Relaxed structures: Ga3V3N8

In Ga3V3N8, one N atom in 16 (next to 3 V) was replaced by C or O. All runs used one cell of 28 atoms, in which the atoms and the lattice relaxed.

C substituting for N (next to 3 V) in Ga3V3N8 (P-6), 1 in 16, relaxed in PBEsol (Quantum ESPRESSO):
{"group": "P-6", "cell": {"a": 8.177, "c": 6.244}, "sites": [["C", "1e", "2/3", "1/3", 0], ["Ga", "6l", 0.1652, 0.4061, 0.2506], ["N", "1f", "2/3", "1/3", 0.5], ["N", "2h", "1/3", "2/3", 0.2492], ["N", "3j", 0.011, 0.3138, 0], ["N", "3k", 0.0085, 0.3176, 0.5], ["N", "6l", 0.333, 0.297, 0.2537], ["V", "3j", 0.4005, 0.2337, 0], ["V", "3k", 0.4068, 0.2365, 0.5]]}

O substituting for N (next to 3 V) in Ga3V3N8 (P-6), 1 in 16, relaxed in PBEsol (Quantum ESPRESSO):
{"group": "P-6", "cell": {"a": 8.163, "c": 6.247}, "sites": [["Ga", "6l", 0.4109, 0.2431, 0.2502], ["N", "1d", "1/3", "2/3", 0.5], ["N", "2i", "2/3", "1/3", 0.2503], ["N", "3j", 0.3163, 0.3089, 0], ["N", "3k", 0.3149, 0.3076, 0.5], ["N", "6l", 0.0367, 0.3291, 0.2474], ["O", "1c", "1/3", "2/3", 0], ["V", "3j", 0.1674, 0.4025, 0], ["V", "3k", 0.1693, 0.4054, 0.5]]}
